NbVMo4 (P2/m)

This crystal was derived from VMo2 (P-3m1) by making a 1 + 1 superlattice of V and Nb (10-10) planes ({211} on the underlying cubic axes).

The geometry is from r2SCAN (our DFT code, 500 eV cutoff) under symmetry constraints. Single-point runs followed with the hybrid HISS+SOC (our DFT code). Values from the hybrid HSE06 (our DFT code) and PBEsol (our DFT code) follow a separate relaxation.

Computing times, on virtual CPUs of a shared Intel Xeon server
Method | k-points | One run
r2SCAN (our DFT code) | 13×8×5 | 3.4 min on 1 CPU
r2SCAN (GPAW) | 13×8×5 | not given
PBEsol (our DFT code) | 13×8×5 | 2.6 min on 1 CPU
OFR2 (VASP) | 13×8×5 | not given
r2SCAN+SOC (our DFT code) | 13×8×5 | 4.3 min on 2 CPUs
HISS+SOC (our DFT code) | 12×8×5 | 11 min on 16 CPUs
HSE06 (our DFT code) | 12×8×5 | 2.4 min on 6 CPUs
RPA@r2SCAN (VASP) | n/a | not given
One run is the wall time to compute the 6-atom cell from scratch, at fixed geometry with those k-points, plus any analysis of its bands, orbitals and charges, which differs between methods. The RPA's time for a cell covers about twenty starts of its program, on the primitive cell and several k-meshes, which count as one run.

HSE06 tends to make a metal's bands too wide and its moments too large, so a GGA is often nearer to measurement. HISS+SOC tends to make a metal's bands too wide and its moments too large, so a GGA is often nearer to measurement. HISS is a doubly range-separated hybrid on PBE, with exact exchange only at middle range. The density of states is a broadened average over interpolated bands, and can be 20% or more from the value at the Fermi level itself.

The crystal is monoclinic (P2/m). Its primitive cell in extended XYZ format, in Å:
6
Lattice="0 -2.7434 0.0015 -4.4293 0 0 0 0.0042 -7.6847" pbc="T T T"
Nb 0 0 0
V -2.215 0.002 -3.842
Mo -2.215 -0.916 -6.345
Mo 0 -0.932 -2.611
Mo 0 -1.807 -5.073
Mo -2.215 -1.824 -1.338

Property | Method and value
Formation energy (eV/atom) | r2SCAN gives −0.093, HSE06 gives −0.096, PBEsol gives −0.090
Volume per atom (Å³) | r2SCAN gives 15.56, HSE06 gives 15.34, PBEsol gives 15.24
Bulk modulus (GPa) | PBEsol gives 251
Density of states within 0.4 eV of E_F (states/eV per atom) | r2SCAN gives 0.58, HSE06 gives 0.48, PBEsol gives 0.60, HISS+SOC gives 0.43
Shear modulus (GPa) | PBEsol gives 106
Debye temperature from elasticity (K) | PBEsol gives 447

It has no band gap in r2SCAN, and the states at the Fermi level are mainly Mo d and V d. It has none in HISS+SOC or HSE06 either. The machine-learned potential SevenNet-0 disagrees on the shear modulus, giving 33 GPa.

At 0 K, PBEsol finds no imaginary vibration at the zone centre. The RPA's numerical error is about 5 meV per atom in a crystal with a clear gap and 15 in one without, or at times three times that, so it doesn't resolve smaller differences. In RPA@r2SCAN (VASP), at the r2SCAN geometry, this crystal's formation energy from the elements is −0.092 eV/atom.